Cs3Ti2CrF12 (Amm2)

This crystal was derived from CsVF4 (P-62m; itself made from CsCrF4 by substitution) by replacing 33.3% of the V by Cr in an ordered pattern, then replacing V by Ti.

Method
Structure relaxed by PBEsol in a DFT program. Relaxed separately: the machine-learned potential PET-OMat-S.

Computing times, on virtual CPUs of a shared Intel Xeon (Granite Rapids) server
Method | k-points | One run
PBEsol | 4×4×8 | 89 s on 12 CPUs
HSEsol | 2×2×4 | 19 min on 4 CPUs
PET-OMat-S | n/a | under 1 s on 1 CPU
One run is the wall time to compute the 18-atom cell from scratch, at fixed geometry with those k-points, plus any analysis of its bands, orbitals and charges, which differs between methods.

The density of states is a broadened average over interpolated bands, and can be 20% or more from the value at the Fermi level itself. Bulk Cs3Ti2CrF12 was computed with parallel spins. At its relaxed geometry under PBEsol, the lower of two antiparallel starts ends within 15 meV per magnetic atom, so the true order is left open.

Properties
Property | PBEsol | PET-OMat-S
Formation energy (eV/atom) | −3.069 | n/a
Spin moment per atom (μB) | 0.28 | n/a
Volume per atom (Å³) | 17.67 | 19.18
Bulk modulus (GPa) | n/a | 23
Density of states within 0.4 eV of E_F (states/eV per atom) | 0.31 | n/a

It has no band gap in PBEsol, and the states at the Fermi level are mainly Ti d. r2SCAN in a DFT program has no result, as it didn't converge within the allowed steps.

Stability
At 0 K, PET-OMat-S finds it unstable, with imaginary vibration in a supercell of 72 atoms (down to 403i cm⁻¹).

Structure
Orthorhombic, Amm2 (No. 38), with a = 3.969 Å, b = 16.634 Å, c = 9.639 Å
F 4d (0, 0.4181, 0.138), 4d (0, 0.2241, 0.058), 4d (0, 0.1404, 0.305), 4d (0, 0.4156, 0.418), 2a (0, 0, 0.165), 4e (1/2, 0.1156, 0.115), 2b (1/2, 0, 0.776)
Cr 2a (0, 0, 0.774)
Ti 4d (0, 0.1166, 0.116)
Cs 2b (1/2, 0, 0.441), 4e (1/2, 0.2980, 0.272)